Relaxed structures: Ba2TiSnO6

In Ba2TiSnO6, every Ti atom was replaced by Zr, Nb or Pb. Each began in the structure of Ba2TiSnO6, and the atoms and the lattice relaxed within its symmetry.

Ba2ZrSnO6 (Pmmm), held on the lattice of Ba2TiSnO6, relaxed in PBE (Quantum ESPRESSO):
{"group": "Pmmm", "cell": {"a": 4.104, "b": 4.187, "c": 8.146}, "sites": [["Ba", "2q", 0, 0, 0.2474], ["O", "1b", 0.5, 0, 0], ["O", "1d", 0.5, 0, 0.5], ["O", "1e", 0, 0.5, 0], ["O", "1g", 0, 0.5, 0.5], ["O", "2t", 0.5, 0.5, 0.2481], ["Sn", "1f", 0.5, 0.5, 0], ["Zr", "1h", 0.5, 0.5, 0.5]]}
